Relaxed structures: Ba3CoO6

In Ba3CoO6, every Ba atom was replaced by Ca or Sr. Each began in the structure of Ba3CoO6, and the atoms and the lattice relaxed within its symmetry.

Ba3CoO6 (C2/m), spin-polarized, relaxed in r2SCAN+rVV10:
{"group": "C2/m", "cell": {"a": 10.221, "b": 5.908, "c": 6.205, "beta": 123.91}, "sites": [["Ba", "2a", 0, 0, 0], ["Ba", "4i", 0.2402, 0, 0.7292], ["Co", "2d", 0, 0.5, 0.5], ["O", "4i", 0.2034, 0.5, 0.7681], ["O", "8j", 0.0417, 0.2785, 0.3345]]}

Ca3CoO6 (C2/m), spin-polarized, unstable to distortion according to a learned potential, relaxed in PBEsol:
{"group": "C2/m", "cell": {"a": 9.313, "b": 5.483, "c": 5.582, "beta": 122.96}, "sites": [["Ca", "2a", 0, 0, 0], ["Ca", "4i", 0.2421, 0, 0.7184], ["Co", "2d", 0, 0.5, 0.5], ["O", "4i", 0.2159, 0.5, 0.8255], ["O", "8j", 0.0643, 0.2669, 0.343]]}

Ca3CoO6 (C2/m), spin-polarized, unstable to distortion according to a learned potential, relaxed in r2SCAN+rVV10:
{"group": "C2/m", "cell": {"a": 9.338, "b": 5.474, "c": 5.599, "beta": 123.12}, "sites": [["Ca", "2a", 0, 0, 0], ["Ca", "4i", 0.242, 0, 0.7213], ["Co", "2d", 0, 0.5, 0.5], ["O", "4i", 0.2167, 0.5, 0.8239], ["O", "8j", 0.0627, 0.2674, 0.3426]]}

Ca3CoO6 (C2/m), spin-polarized, unstable to distortion according to a learned potential, relaxed in HSE06:
{"group": "C2/m", "cell": {"a": 9.506, "b": 5.577, "c": 5.546, "beta": 122.98}, "sites": [["Ca", "2a", 0, 0, 0], ["Ca", "4i", 0.2462, 0, 0.7101], ["Co", "2d", 0, 0.5, 0.5], ["O", "4i", 0.2132, 0.5, 0.8311], ["O", "8j", 0.0644, 0.2713, 0.3458]]}

Sr3CoO6 (C2/m), spin-polarized, unstable to distortion according to a learned potential, relaxed in PBEsol:
{"group": "C2/m", "cell": {"a": 9.722, "b": 5.638, "c": 5.896, "beta": 122.88}, "sites": [["Co", "2d", 0, 0.5, 0.5], ["O", "4i", 0.211, 0.5, 0.7998], ["O", "8j", 0.0545, 0.2724, 0.3413], ["Sr", "2a", 0, 0, 0], ["Sr", "4i", 0.2383, 0, 0.7229]]}

Sr3CoO6 (C2/m), spin-polarized, unstable to distortion according to a learned potential, relaxed in r2SCAN+rVV10:
{"group": "C2/m", "cell": {"a": 9.767, "b": 5.64, "c": 5.906, "beta": 123.02}, "sites": [["Co", "2d", 0, 0.5, 0.5], ["O", "4i", 0.2125, 0.5, 0.7988], ["O", "8j", 0.0525, 0.2737, 0.3406], ["Sr", "2a", 0, 0, 0], ["Sr", "4i", 0.2389, 0, 0.7265]]}

Sr3CoO6 (C2/m), spin-polarized, unstable to distortion according to a learned potential, relaxed in HSE06:
{"group": "C2/m", "cell": {"a": 9.903, "b": 5.616, "c": 5.878, "beta": 122.01}, "sites": [["Co", "2d", 0, 0.5, 0.5], ["O", "4i", 0.2208, 0.5, 0.8073], ["O", "8j", 0.0507, 0.2788, 0.3438], ["Sr", "2a", 0, 0, 0], ["Sr", "4i", 0.2387, 0, 0.7281]]}

Sr3CoO6 (C2/m), held on the lattice of Ba3CoO6, spin-polarized, relaxed in r2SCAN:
{"group": "C2/m", "cell": {"a": 10.235, "b": 5.935, "c": 6.242, "beta": 123.6}, "sites": [["Co", "2d", 0, 0.5, 0.5], ["O", "4i", 0.1993, 0.5, 0.7649], ["O", "8j", 0.0495, 0.2721, 0.3359], ["Sr", "2a", 0, 0, 0], ["Sr", "4i", 0.2365, 0, 0.6922]]}

Sr3CoO6 (C2/m), held on the lattice of Ba3CoO6, spin-polarized, relaxed in PBEsol:
{"group": "C2/m", "cell": {"a": 10.12, "b": 5.822, "c": 6.199, "beta": 122.77}, "sites": [["Co", "2d", 0, 0.5, 0.5], ["O", "4i", 0.2012, 0.5, 0.7628], ["O", "8j", 0.0495, 0.2702, 0.3352], ["Sr", "2a", 0, 0, 0], ["Sr", "4i", 0.2337, 0, 0.6869]]}

Sr3CoO6 (C2/m), held on the lattice of Ba3CoO6, spin-polarized, relaxed in r2SCAN+rVV10:
{"group": "C2/m", "cell": {"a": 10.224, "b": 5.911, "c": 6.204, "beta": 123.96}, "sites": [["Co", "2d", 0, 0.5, 0.5], ["O", "4i", 0.2003, 0.5, 0.7726], ["O", "8j", 0.0503, 0.2723, 0.3371], ["Sr", "2a", 0, 0, 0], ["Sr", "4i", 0.2373, 0, 0.7011]]}

Sr3CoO6 (C2/m), held on the lattice of Ba3CoO6, spin-polarized, relaxed in HSE06:
{"group": "C2/m", "cell": {"a": 10.215, "b": 5.919, "c": 6.257, "beta": 122.96}, "sites": [["Co", "2d", 0, 0.5, 0.5], ["O", "4i", 0.2029, 0.5, 0.7674], ["O", "8j", 0.0507, 0.2765, 0.3408], ["Sr", "2a", 0, 0, 0], ["Sr", "4i", 0.2332, 0, 0.6876]]}
